Relaxed structures: NbMn8Co3

In NbMn8Co3, every Co atom was replaced by Fe or Ni. Each began in the structure of NbMn8Co3, and the atoms and the lattice relaxed within its symmetry.

NbMn8Co3 (P3m1), spin-polarized, relaxed in N12 (VASP):
{"group": "P3m1", "cell": {"a": 4.57, "c": 7.41}, "sites": [["Co", "1a", 0, 0, 0.6297], ["Co", "1c", "2/3", "1/3", 0.1423], ["Co", "1c", "2/3", "1/3", 0.4875], ["Mn", "1b", "1/3", "2/3", 0.0639], ["Mn", "1b", "1/3", "2/3", 0.5648], ["Mn", "3d", 0.1597, 0.3193, 0.3185], ["Mn", "3d", 0.5095, 0.019, 0.803], ["Nb", "1a", 0, 0, 0.0006]]}

NbMn8Fe3 (P3m1), spin-polarized, relaxed in N12 (VASP):
{"group": "P3m1", "cell": {"a": 4.565, "c": 7.46}, "sites": [["Fe", "1a", 0, 0, 0.6261], ["Fe", "1c", "2/3", "1/3", 0.1416], ["Fe", "1c", "2/3", "1/3", 0.4897], ["Mn", "1b", "1/3", "2/3", 0.0624], ["Mn", "1b", "1/3", "2/3", 0.5638], ["Mn", "3d", 0.1602, 0.3203, 0.3186], ["Mn", "3d", 0.5088, 0.0176, 0.8044], ["Nb", "1a", 0, 0, 0.0005]]}

NbMn8Ni3 (P3m1), spin-polarized, relaxed in N12 (VASP) (doubtful):
{"group": "P3m1", "cell": {"a": 4.595, "c": 7.394}, "sites": [["Mn", "1b", "1/3", "2/3", 0.0618], ["Mn", "1b", "1/3", "2/3", 0.5656], ["Mn", "3d", 0.1599, 0.3197, 0.3191], ["Mn", "3d", 0.5099, 0.0197, 0.8031], ["Nb", "1a", 0, 0, 0.0027], ["Ni", "1a", 0, 0, 0.6334], ["Ni", "1c", "2/3", "1/3", 0.137], ["Ni", "1c", "2/3", "1/3", 0.486]]}

NbMn8Ni3 (P3m1), spin-polarized, relaxed in r2SCAN (our DFT code) (doubtful):
{"group": "P3m1", "cell": {"a": 4.868, "c": 7.546}, "sites": [["Mn", "1b", "1/3", "2/3", 0.0653], ["Mn", "1b", "1/3", "2/3", 0.5646], ["Mn", "3d", 0.1619, 0.3238, 0.3167], ["Mn", "3d", 0.5051, 0.0103, 0.8089], ["Nb", "1a", 0, 0, 0.0001], ["Ni", "1a", 0, 0, 0.6115], ["Ni", "1c", "2/3", "1/3", 0.1324], ["Ni", "1c", "2/3", "1/3", 0.5025]]}
